Relaxed structures: MgZn3S2Se2

One point defect at a time was put into MgZn3S2Se2: S vacancy (next to 1 Mg and 3 Zn); Mg-on-Zn antisite (next to 4 S); Zn interstitial. The perfect cell has 32 atoms. Its lattice was held, and the atoms relaxed.

A neutral S vacancy (next to 1 Mg and 3 Zn) in MgZn3S2Se2 (R3m), 32-atom cell, relaxed in r2SCAN (VASP):
31
Lattice="-3.9453 6.8334 0 -3.9453 -6.8334 0 0 4.5556 12.9818" pbc="T T T"
Se -2.121 -1.185 0.752
Se -3.957 2.127 0.808
Se -3.953 -4.596 0.87
Se -5.986 -1.177 0.868
Zn -2.02 -1.153 3.229
Zn -3.966 -4.58 3.309
Zn -5.919 -1.141 3.326
Zn -3.943 2.24 3.259
Se -5.918 3.401 4.115
Se -3.942 -0.003 4.209
Se -1.993 3.404 4.179
Se -3.983 6.799 4.152
Zn -5.891 3.432 6.572
Zn -3.976 6.849 6.624
Zn -3.877 0.076 6.684
Zn -1.969 3.415 6.658
S -1.944 5.734 7.335
S -3.929 9.116 7.322
S -5.887 5.669 7.393
S -3.948 2.371 7.465
Zn -5.31 -0.808 9.518
Zn -4.459 3.095 9.732
Zn -4.017 8.949 9.66
Zn -5.643 5.431 9.791
S -3.919 -2.377 10.407
S -1.866 0.875 10.39
S -5.861 1.219 10.425
Mg -4.108 4.457 12.581
Mg -5.903 7.885 12.786
Mg -0.088 4.512 12.858
Mg -1.999 7.918 12.875

A neutral S vacancy (next to 1 Mg and 3 Zn) in MgZn3S2Se2 (R3m), 32-atom cell, relaxed in PBEsol (VASP):
31
Lattice="-3.9241 6.7967 0 -3.9241 -6.7967 0 0 4.5311 12.9561" pbc="T T T"
Se -2.127 -1.12 0.789
Se -3.979 2.066 0.776
Se -3.932 -4.541 0.892
Se -5.903 -1.156 0.866
Zn -1.999 -1.138 3.234
Zn -3.938 2.217 3.222
Zn -3.932 -4.542 3.319
Zn -5.875 -1.137 3.306
Se -5.873 3.393 4.134
Se -3.918 -0.004 4.209
Se -1.995 3.379 4.153
Se -3.946 6.768 4.152
Zn -5.845 3.413 6.593
Zn -1.961 3.382 6.613
Zn -3.928 6.813 6.608
Zn -3.851 0.057 6.672
S -1.931 5.682 7.307
S -3.904 9.075 7.305
S -3.913 2.327 7.435
S -5.834 5.649 7.402
Zn -5.421 -0.862 9.52
Zn -4.009 8.989 9.631
Zn -4.046 2.677 9.809
Zn -5.721 5.493 9.762
S -2.015 1.089 10.339
S -3.892 -2.318 10.4
S -5.904 1.186 10.4
Mg -4.074 4.399 12.37
Mg -1.956 1.112 12.781
Mg -0.067 4.497 12.873
Mg -2.025 7.87 12.866

A neutral Mg-on-Zn antisite (next to 4 S) in MgZn3S2Se2 (R3m), 32-atom cell, relaxed in r2SCAN (VASP):
{"group": "R3m", "cell": {"a": 7.891, "c": 38.945}, "sites": [["Mg", "3a", 0, 0, 0.5817], ["Mg", "3a", 0, 0, 0.9958], ["Mg", "9b", 0.0031, 0.5015, 0.9969], ["S", "3a", 0, 0, 0.5197], ["S", "3a", 0, 0, 0.9331], ["S", "9b", 0.0087, 0.5043, 0.9343], ["S", "9b", 0.1667, 0.3334, 0.8549], ["Se", "3a", 0, 0, 0.1068], ["Se", "3a", 0, 0, 0.3567], ["Se", "9b", 0.167, 0.3339, 0.6886], ["Se", "9b", 0.1676, 0.3351, 0.44], ["Zn", "3a", 0, 0, 0.1698], ["Zn", "3a", 0, 0, 0.4192], ["Zn", "9b", 0.167, 0.334, 0.7512], ["Zn", "9b", 0.1672, 0.3344, 0.9148], ["Zn", "9b", 0.1675, 0.335, 0.5028]]}

A neutral Mg-on-Zn antisite (next to 4 S) in MgZn3S2Se2 (R3m), 32-atom cell, relaxed in PBEsol (VASP):
{"group": "R3m", "cell": {"a": 7.848, "c": 38.868}, "sites": [["Mg", "3a", 0, 0, 0.5045], ["Mg", "3a", 0, 0, 0.9185], ["Mg", "9b", 0.1685, 0.337, 0.8367], ["S", "3a", 0, 0, 0.5675], ["S", "3a", 0, 0, 0.9807], ["S", "9b", 0, 0.5, 0.9786], ["S", "9b", 0.1717, 0.3435, 0.8994], ["Se", "3a", 0, 0, 0.1425], ["Se", "3a", 0, 0, 0.3929], ["Se", "9b", 0.0006, 0.5003, 0.1444], ["Se", "9b", 0.0023, 0.5011, 0.3931], ["Zn", "3a", 0, 0, 0.0803], ["Zn", "3a", 0, 0, 0.33], ["Zn", "9b", 0.0008, 0.5004, 0.9188], ["Zn", "9b", 0.001, 0.5005, 0.082], ["Zn", "9b", 0.0018, 0.5009, 0.3304]]}

A neutral Zn interstitial in MgZn3S2Se2 (R3m), 32-atom cell, relaxed in r2SCAN (VASP):
{"group": "R3m", "cell": {"a": 7.891, "c": 38.945}, "sites": [["Mg", "3a", 0, 0, 0.4963], ["Mg", "9b", 0.1715, 0.3431, 0.8292], ["S", "3a", 0, 0, 0.0208], ["S", "3a", 0, 0, 0.4341], ["S", "9b", 0.1692, 0.3384, 0.7671], ["S", "9b", 0.1707, 0.3414, 0.3574], ["Se", "3a", 0, 0, 0.6088], ["Se", "3a", 0, 0, 0.849], ["Se", "9b", 0.0156, 0.5078, 0.6049], ["Se", "9b", 0.1676, 0.3352, 0.1894], ["Zn", "3a", 0, 0, 0.0804], ["Zn", "3a", 0, 0, 0.3039], ["Zn", "3a", 0, 0, 0.6728], ["Zn", "3a", 0, 0, 0.91], ["Zn", "9b", 0.1683, 0.3365, 0.4167], ["Zn", "9b", 0.1686, 0.3371, 0.2518], ["Zn", "9b", 0.1687, 0.3374, 0.0043]]}

A neutral Zn interstitial in MgZn3S2Se2 (R3m), 32-atom cell, relaxed in PBEsol (VASP):
{"group": "R3m", "cell": {"a": 7.848, "c": 38.868}, "sites": [["Mg", "3a", 0, 0, 0.0038], ["Mg", "9b", 0.012, 0.506, 0.0046], ["S", "3a", 0, 0, 0.0663], ["S", "3a", 0, 0, 0.4791], ["S", "9b", 0.0045, 0.5023, 0.0669], ["S", "9b", 0.006, 0.503, 0.4764], ["Se", "3a", 0, 0, 0.6515], ["Se", "3a", 0, 0, 0.8909], ["Se", "9b", 0.0019, 0.501, 0.6431], ["Se", "9b", 0.1754, 0.3509, 0.2278], ["Zn", "3a", 0, 0, 0.1964], ["Zn", "3a", 0, 0, 0.4195], ["Zn", "3a", 0, 0, 0.5907], ["Zn", "3a", 0, 0, 0.8273], ["Zn", "9b", 0.0016, 0.5008, 0.829], ["Zn", "9b", 0.0021, 0.501, 0.417], ["Zn", "9b", 0.0023, 0.5012, 0.5808]]}
